Crystal record: Ge2Se3S (P1)

This crystal was built from GeSe2 (Fdd2) by replacing 25% of the Se by S in an ordered pattern.

How was it computed?
We optimised the atoms and lattice with plane-wave PBEsol. We then ran the hybrid HSE06 on the result. For comparison we relaxed it with the machine-learned potential MACE-MPA-0.

Computing times, on virtual CPUs of a shared Intel Xeon (Granite Rapids) server
Method | k-points | One run
PBEsol | 4×4×4 | 2.8 min on 4 CPUs
r2SCAN | 4×4×4 | 6.2 min on 2 CPUs
HSE06 | 2×2×2 | 14 min on 2 CPUs
MACE-MPA-0 | n/a | under 1 s on 1 CPU
One run is the wall time to compute the 18-atom cell from scratch, at fixed geometry with those k-points, plus any analysis of its bands, orbitals and charges, which differs between methods.

The formation energy's elemental references include the S8 molecule.

Where are the atoms?
The crystal is triclinic (P1). Its primitive cell in extended XYZ format, in Å:
18
Lattice="0.2057 11.6464 3.5335 6.1618 0.0718 3.6134 6.269 11.727 0.0551" pbc="T T T"
Ge 3.168 5.866 1.713
Ge 6.27 11.736 0.086
Ge 4.671 9.105 1.88
Ge 7.846 14.354 1.938
Ge 4.725 3.274 3.705
Ge 7.979 20.134 3.659
Se 3.735 7.651 0.246
Se 2.423 4.144 0.241
Se 6.887 9.966 5.651
Se 5.244 5.378 2.76
Se 4.218 11.326 1.213
Se 2.016 0.397 1.227
Se 8.698 14.604 4.142
Se 5.567 14.781 2.398
Se 6.957 8.67 2.348
S 5.912 13.468 5.833
S 7.605 18.046 2.977
S 3.876 8.813 3.957

What does the calculation predict?
Band gap (eV): PBEsol gives 1.53, HSE06 gives 2.58
Formation energy (eV/atom): PBEsol gives −0.254, MACE-MPA-0 gives −0.295
Volume per atom (Å³): PBEsol gives 28.05, MACE-MPA-0 gives 30.74
Bulk modulus (GPa): MACE-MPA-0 gives 12

In PBEsol the gap is indirect; the valence edge is mainly Se p; the conduction edge is mainly Se p and Ge s.

What is known of its stability?
At 0 K, MACE-MPA-0 finds no imaginary vibration in a supercell of 36 atoms.